Trigonal MnCo3B4O12 from first principles

The starting structure is that of MgCd3C4O12 (R-3), with Cd replaced by Co, Mg replaced by Mn, and C replaced by B.

VASP relaxed the atoms and the lattice in PBE+U, with PBE PAW potentials (B, O, Mn_pv, Co), a 520 eV cutoff, Gaussian smearing of 0.05 eV, U = 3.9 eV on Mn d, U = 3.32 eV on Co d and 6×6×6 k-points along the computed cell's own vectors. r2SCAN was run once at that geometry, with no U, from the same starting spins. The spins are collinear and spin–orbit coupling is left out, so no moment has an orbital part. An atom's moment is the part within a sphere round it, so the atoms' moments needn't add up to the cell's. In a test, such moments on V to Ni lay typically 0.2 to 0.4 μB from measured ordered moments. In a test, a search of spin orders like the one below ended with antiparallel spins for three in four known antiferromagnets, and with parallel ones for seven in eight ferromagnets.

Computing times, on virtual CPUs of a shared Intel Xeon server
Method | k-points | Work | Runs | Total CPU time
PBE+U (VASP) | 6×6×6 | 1 cell of 20 atoms, relaxed | 22 | 24 h
r2SCAN (VASP) | 6×6×6 | 1 cell of 20 atoms, fixed geometry | 1 | 5 h
A total includes any relaxation, mostly from another method's geometry, and further runs for band edges, spin states, other properties or references, whose cells and meshes can differ.

The PBE+U formation energy is against the pure elements, each relaxed by the same method but with no U on Mn or Co. It includes the fitted corrections of Wang et al. (2021) that the Materials Project uses: −0.687 eV for each O, −1.668 eV for each Mn and −1.638 eV for each Co. In a test on known compounds, such values lay typically 0.05 eV per atom from measured enthalpies, and over 0.18 in one case of ten. It doesn't show whether the crystal is stable against other compounds.

The crystal is trigonal, R-3 (No. 148, hexagonal axes), with a = 4.615 Å, c = 28.974 Å. These and the sites are of the conventional cell, and the computed one has 20 atoms.

Element | Site | Position | Spin moment in PBE+U (μB) | Spin moment in r2SCAN (μB)
B | 6c | 0, 0, 0.1278 | 0.02 | 0.02
B | 6c | 0, 0, 0.3706 | 0.02 | 0.00
O | 18f | 0.0150, 0.3072, 0.1268 | −0.02 | 0.03
O | 18f | 0.0249, 0.3750, 0.2946 | −0.02 | 0.09
Mn | 3b | 0, 0, 1/2 | 3.30 | 3.02
Co | 3a | 0, 0, 0 | 1.42 | 0.39
Co | 6c | 0, 0, 0.2513 | 2.67 | 2.81

Net spin moment of the 20-atom cell: PBE+U gives 10.00 μB, r2SCAN gives 10.00 μB
Formation energy: PBE+U gives −2.099 eV/atom
Volume: PBE+U gives 8.91 Å³ per atom

In PBE+U the state given has parallel spins, and a gap at the computed k-points. Its spins started with sizes of 5 μB on Mn and 4 μB on Co. The crystal was first relaxed from a start with parallel spins, and two other patterns of signs were then tried at that geometry. The first state is the one given. The nearest other had antiparallel spins that don't cancel, with a net moment of 1.93 μB for this cell, and lay 199 meV per atom of Co or Mn above it. An order that wasn't tried may lie lower. The same was done from low starting moments on Co, which ended 18 meV per atom higher, with no moment on Co. The relaxation kept the symmetry of the atoms and their starting spins. Any distortions of under 0.02 Å were then averaged out. r2SCAN reached another spin state than PBE+U did.